Relaxed structures: Ga2AlAs3

In Ga2AlAs3, every As atom was replaced by P or Sb. Each began in the structure of Ga2AlAs3, and the atoms and the lattice relaxed within its symmetry.

Ga2AlAs3 (P3m1), relaxed in PBEsol (VASP):
{"group": "P3m1", "cell": {"a": 4.009, "c": 9.813}, "sites": [["Al", "1b", "1/3", "2/3", 0.3338], ["As", "1a", 0, 0, 0.7499], ["As", "1b", "1/3", "2/3", 0.0831], ["As", "1c", "2/3", "1/3", 0.4167], ["Ga", "1a", 0, 0, 0.9995], ["Ga", "1c", "2/3", "1/3", 0.667]]}

Ga2AlAs3 (P3m1), relaxed in LDA (GPAW):
{"group": "P3m1", "cell": {"a": 3.985, "c": 9.751}, "sites": [["Al", "1b", "1/3", "2/3", 0.334], ["As", "1a", 0, 0, 0.7499], ["As", "1b", "1/3", "2/3", 0.0837], ["As", "1c", "2/3", "1/3", 0.4161], ["Ga", "1a", 0, 0, 0.9997], ["Ga", "1c", "2/3", "1/3", 0.6667]]}

Ga2AlP3 (P3m1), relaxed in LDA (GPAW):
{"group": "P3m1", "cell": {"a": 3.845, "c": 9.411}, "sites": [["Al", "1b", "1/3", "2/3", 0.3338], ["Ga", "1a", 0, 0, 0.9999], ["Ga", "1c", "2/3", "1/3", 0.6667], ["P", "1a", 0, 0, 0.75], ["P", "1b", "1/3", "2/3", 0.0839], ["P", "1c", "2/3", "1/3", 0.4158]]}

Ga2AlSb3 (P3m1), relaxed in PBEsol (VASP):
{"group": "P3m1", "cell": {"a": 4.337, "c": 10.613}, "sites": [["Al", "1b", "1/3", "2/3", 0.3336], ["Ga", "1a", 0, 0, 0.999], ["Ga", "1c", "2/3", "1/3", 0.6677], ["Sb", "1a", 0, 0, 0.7499], ["Sb", "1b", "1/3", "2/3", 0.0819], ["Sb", "1c", "2/3", "1/3", 0.4179]]}

Ga2AlP3 (P3m1), held on the lattice of Ga2AlAs3, relaxed in PBEsol (VASP):
{"group": "P3m1", "cell": {"a": 4.009, "c": 9.813}, "sites": [["Al", "1b", "1/3", "2/3", 0.3337], ["Ga", "1a", 0, 0, 0.9995], ["Ga", "1c", "2/3", "1/3", 0.667], ["P", "1a", 0, 0, 0.7501], ["P", "1b", "1/3", "2/3", 0.0831], ["P", "1c", "2/3", "1/3", 0.4165]]}

Ga2AlP3 (P3m1), held on the lattice of Ga2AlAs3, relaxed in LDA (GPAW):
{"group": "P3m1", "cell": {"a": 3.985, "c": 9.751}, "sites": [["Al", "1b", "1/3", "2/3", 0.3338], ["Ga", "1a", 0, 0, 0.9998], ["Ga", "1c", "2/3", "1/3", 0.6667], ["P", "1a", 0, 0, 0.75], ["P", "1b", "1/3", "2/3", 0.0839], ["P", "1c", "2/3", "1/3", 0.4159]]}
